Relaxed structures: SiGe

In SiGe, every Ge atom was replaced by C or Sn. Each began in the structure of SiGe, and the atoms and the lattice relaxed within its symmetry.

SiGe (P3m1), relaxed in PBE (VASP):
{"group": "P3m1", "cell": {"a": 3.96, "c": 9.687}, "sites": [["Ge", "1b", "1/3", "2/3", 0.8312], ["Ge", "1c", "2/3", "1/3", 0.1641], ["Ge", "1c", "2/3", "1/3", 0.4213], ["Si", "1a", 0, 0, 0.5042], ["Si", "1a", 0, 0, 0.7478], ["Si", "1b", "1/3", "2/3", 0.0814]]}

SiC (P3m1), relaxed in PBE (VASP):
{"group": "P3m1", "cell": {"a": 3.099, "c": 7.869}, "sites": [["C", "1b", "1/3", "2/3", 0.8537], ["C", "1c", "2/3", "1/3", 0.1775], ["C", "1c", "2/3", "1/3", 0.3833], ["Si", "1a", 0, 0, 0.4686], ["Si", "1a", 0, 0, 0.7724], ["Si", "1b", "1/3", "2/3", 0.0946]]}

SiSn (P3m1), relaxed in PBE (VASP):
{"group": "P3m1", "cell": {"a": 4.29, "c": 10.488}, "sites": [["Si", "1a", 0, 0, 0.5164], ["Si", "1a", 0, 0, 0.7413], ["Si", "1b", "1/3", "2/3", 0.0755], ["Sn", "1b", "1/3", "2/3", 0.825], ["Sn", "1c", "2/3", "1/3", 0.159], ["Sn", "1c", "2/3", "1/3", 0.4327]]}
